Monoclinic TaVN2 from first principles

The starting structure is that of TaN (P-62m), with 1/2 of the Ta replaced by V in one ordered arrangement.

VASP relaxed the cell in r2SCAN, with PBE PAW potentials (N, V_sv, Ta_pv), a 520 eV cutoff, Gaussian smearing of 0.1 eV. A copy was also relaxed with PBE (VASP) and the machine-learned potential MACE-MPA-0.

Computing times, on virtual CPUs of a shared server
Method | k-points | One run
r2SCAN (VASP) | 6×6×6 | not given
r2SCAN (GPAW) | 6×6×6 | 20 min on 8 CPUs
PBE (VASP) | 6×6×6 | not given
LAK (VASP) | 6×6×6 | not given
MACE-MPA-0 | n/a | under 1 s on 1 CPU
One run is the wall time to compute the 12-atom cell from scratch, at fixed geometry with those k-points, plus any analysis of its bands, orbitals and charges, which differs between methods.

The density of states is a broadened average over interpolated bands, and can be 20% or more from the value at the Fermi level itself. The orbitals' densities at the program's own Fermi level add up to more than the r2SCAN density of states. Two such values in three are over 10% too low, and some by half.

{"space_group": "Cm (No. 8)", "abc_angstrom": [10.134, 5.619, 5.065], "angles": [90, 119.98, 90], "sites": [["N", "2a", 0.996, 0, 0.6006], ["N", "2a", 0.6923, 0, 0.3778], ["N", "2a", 0.8052, 0, 0.0073], ["N", "2a", 0.4963, 0, 0.6178], ["N", "2a", 0.1987, 0, 0.3884], ["N", "2a", 0.3115, 0, 0.0079], ["V", "4b", 0.3335, 0.2485, 0.3333], ["V", "2a", 0.5, 0, 0.0014], ["Ta", "2a", 0, 0, 0.9991], ["Ta", "4b", 0.1666, 0.2509, 0.6665]]}

Property | r2SCAN | PBE | MACE-MPA-0
Formation energy (eV/atom) | −1.252 | −1.065 | −0.909
Density of states within 0.4 eV of E_F (states/eV per atom) | 0.22 | 0.25 | n/a

At 0 K, MACE-MPA-0 finds it unstable, with imaginary vibration at the zone centre (down to 96i cm⁻¹).